Relaxed structures: InN

In InN, one N atom in 16 was replaced by C, O or P. All runs used one cell of 32 atoms, in which the atoms and the lattice relaxed.

C substituting for N in InN (Fm-3m), 1 in 16, relaxed in PBEsol (Quantum ESPRESSO):
{"group": "Im-3m", "cell": {"a": 9.299}, "sites": [["C", "2a", 0, 0, 0], ["In", "8c", 0.25, 0.25, 0.25], ["In", "12d", 0, 0.25, 0.5], ["In", "12e", 0, 0, 0.2495], ["N", "6b", 0, 0, 0.5], ["N", "24h", 0, 0.252, 0.252]]}

O substituting for N in InN (Fm-3m), 1 in 16, relaxed in PBEsol (Quantum ESPRESSO):
{"group": "Im-3m", "cell": {"a": 9.317}, "sites": [["In", "8c", 0.25, 0.25, 0.25], ["In", "12d", 0, 0.25, 0.5], ["In", "12e", 0, 0, 0.2545], ["N", "6b", 0, 0, 0.5], ["N", "24h", 0, 0.248, 0.248], ["O", "2a", 0, 0, 0]]}

P substituting for N in InN (Fm-3m), 1 in 16, relaxed in PBEsol (Quantum ESPRESSO):
{"group": "Im-3m", "cell": {"a": 9.4}, "sites": [["In", "8c", 0.25, 0.25, 0.25], ["In", "12d", 0, 0.25, 0.5], ["In", "12e", 0, 0, 0.2655], ["N", "6b", 0, 0, 0.5], ["N", "24h", 0, 0.2537, 0.2537], ["P", "2a", 0, 0, 0]]}
